Pb3ZrHf2O9 (Amm2)

Pb3ZrHf2O9 was derived from Pb3ZrTi2O9 (Pm; itself made from PbTiO3 by substitution) by replacing Ti by Hf.

The geometry is from PBEsol (Quantum ESPRESSO, 45 Ry cutoff) under symmetry constraints. Single-point runs followed with the hybrid HSE06 (VASP). Values from the machine-learned potential MACE-MPA-0+D3(BJ) follow a separate relaxation.

Computing times, on virtual CPUs of a shared server
Method | k-points | One run
PBEsol (Quantum ESPRESSO) | 5×6×3 | 3.7 min on 8 CPUs
rSCAN (VASP) | 5×6×3 | not given
HSE06 (VASP) | 3×4×2 | not given
MACE-MPA-0+D3(BJ) | n/a | under 1 s on 1 CPU
One run is the wall time to compute the 15-atom cell from scratch, at fixed geometry with those k-points, plus any analysis of its bands, orbitals and charges, which differs between methods.

The HSE06 k-mesh misses a band edge, which was reached by a step of 0.32 eV along the PBEsol bands. Spin-orbit coupling is left out of the properties listed below, though the crystal holds Pb.

The crystal is orthorhombic (Amm2). Its primitive cell in POSCAR format:
Pb3ZrHf2O9
1.0
-1.761 0 -5.6855
0 4.1087 0
9.2403 0 0.2534
O Hf Zr Pb
9 2 1 3
Direct
0.1607 0 0.3495
0.3305 0.5 0.1699
0.5074 0.5 0.5232
0.8239 0 0.6759
0.9969 0.5 0.5022
0.1733 0.5 0.8554
0.4897 0 0.0127
0.6663 0.5 0.8352
0.8438 0.5 0.1902
0.2015 0.5 0.3459
0.8682 0.5 0.6795
0.5386 0.5 0.0127
0.0951 0 0.0127
0.7606 0 0.3494
0.4238 0 0.6759

Property | PBEsol | HSE06 | MACE-MPA-0+D3(BJ)
Band gap (eV) | 2.60 | 3.71 | n/a
Formation energy (eV/atom) | −2.607 | n/a | −2.738
Volume per atom (Å³) | 14.27 | n/a | 14.56
Harmonic-mean electron mass (m_e) | 0.335 | n/a | n/a

In PBEsol the gap is indirect; the valence edge is mainly O p and Pb s; the conduction edge is mainly Pb p.

At 0 K, MACE-MPA-0+D3(BJ) finds it unstable, with imaginary vibration at the zone centre (down to 55i cm⁻¹).